Relaxed structures: InAl6P7

In InAl6P7, every P atom was replaced by N or Sb. Each began in the structure of InAl6P7, and the atoms and the lattice relaxed within its symmetry.

InAl6P7 (R3m), relaxed in PBEsol:
{"group": "R3m", "cell": {"a": 3.908, "c": 67.068}, "sites": [["Al", "3a", 0, 0, 0.1433], ["Al", "3a", 0, 0, 0.2838], ["Al", "3a", 0, 0, 0.4298], ["Al", "3a", 0, 0, 0.5702], ["Al", "3a", 0, 0, 0.7163], ["Al", "3a", 0, 0, 0.8568], ["In", "3a", 0, 0, 0.9996], ["P", "3a", 0, 0, 0.1079], ["P", "3a", 0, 0, 0.2484], ["P", "3a", 0, 0, 0.3944], ["P", "3a", 0, 0, 0.5349], ["P", "3a", 0, 0, 0.6813], ["P", "3a", 0, 0, 0.8214], ["P", "3a", 0, 0, 0.9618]]}

InAl6Sb7 (R3m), relaxed in PBEsol:
{"group": "R3m", "cell": {"a": 4.39, "c": 75.269}, "sites": [["Al", "3a", 0, 0, 0.1431], ["Al", "3a", 0, 0, 0.2841], ["Al", "3a", 0, 0, 0.4295], ["Al", "3a", 0, 0, 0.5705], ["Al", "3a", 0, 0, 0.7158], ["Al", "3a", 0, 0, 0.8568], ["In", "3a", 0, 0, 0.0003], ["Sb", "3a", 0, 0, 0.0377], ["Sb", "3a", 0, 0, 0.1786], ["Sb", "3a", 0, 0, 0.3193], ["Sb", "3a", 0, 0, 0.4649], ["Sb", "3a", 0, 0, 0.6059], ["Sb", "3a", 0, 0, 0.7512], ["Sb", "3a", 0, 0, 0.8922]]}
